Relaxed structures: CsCNS

Films of CsCNS with (100) faces were cut to different thicknesses. Each has the bulk's composition, and bare surfaces. The in-plane lattice was held at the bulk's, and all atoms relaxed.

CsCNS (Pnma), relaxed in PBE (VASP):
{"group": "Pnma", "cell": {"a": 8.223, "b": 6.56, "c": 8.493}, "sites": [["C", "4c", 0.1853, 0.25, 0.5546], ["Cs", "4c", 0.1834, 0.25, 0.1006], ["N", "4c", 0.2032, 0.75, 0.9649], ["S", "4c", 0.0345, 0.25, 0.6799]]}

CsCNS (Pnma), relaxed in PBEsol (CP2K):
{"group": "Pnma", "cell": {"a": 8.067, "b": 6.315, "c": 8.278}, "sites": [["C", "4c", 0.1718, 0.25, 0.5635], ["Cs", "4c", 0.1762, 0.25, 0.1072], ["N", "4c", 0.2112, 0.75, 0.9741], ["S", "4c", 0.0153, 0.25, 0.6908]]}

The (100) surface of CsCNS (Pnma), 4.1 Å film, relaxed in PBEsol (CP2K):
8
Lattice="6.3147 0 0 0 8.2783 0 0 0 16.5685" pbc="T T F"
S 1.579 6.097 6.326
C 1.579 4.613 7.029
N 1.579 3.533 7.551
Cs 4.736 4.807 7.883
Cs 1.579 0.668 8.686
N 4.736 7.672 9.017
C 4.736 0.474 9.54
S 4.736 1.958 10.243

The (100) surface of CsCNS (Pnma), 8.2 Å film, relaxed in PBEsol (CP2K):
16
Lattice="6.3147 0 0 0 8.2783 0 0 0 20.6809" pbc="T T F"
S 1.579 5.308 6.488
Cs 1.579 0.508 7.686
C 1.579 4.26 7.75
N 4.736 8.275 8.21
N 1.579 3.495 8.677
Cs 4.736 5.139 8.82
C 4.736 0.768 9.128
S 1.579 6.425 10.315
S 4.736 1.853 10.366
C 1.579 7.51 11.553
Cs 1.579 3.14 11.861
N 4.736 4.784 12.004
N 1.579 0.004 12.471
C 4.736 4.018 12.931
Cs 4.736 7.77 12.994
S 4.736 2.971 14.193

The (100) surface of CsCNS (Pnma), 12.3 Å film, relaxed in PBEsol (CP2K):
24
Lattice="6.3147 0 0 0 8.2783 0 0 0 24.7933" pbc="T T F"
S 1.579 5.486 6.51
Cs 1.579 0.664 7.779
C 1.579 4.459 7.784
N 4.736 8.191 8.126
N 1.579 3.704 8.72
Cs 4.736 5.131 8.886
C 4.736 0.668 9.058
S 4.736 1.732 10.313
S 1.579 6.686 10.519
Cs 1.579 3.279 11.827
C 1.579 7.772 11.757
N 4.736 4.39 12.108
N 1.579 0.251 12.685
C 4.736 3.633 13.036
Cs 4.736 7.419 12.966
S 4.736 2.547 14.274
S 1.579 5.871 14.48
C 1.579 4.807 15.735
Cs 1.579 0.992 15.907
N 4.736 7.843 16.073
N 1.579 4.052 16.668
C 4.736 0.32 17.009
Cs 4.736 4.804 17.014
S 4.736 1.347 18.283
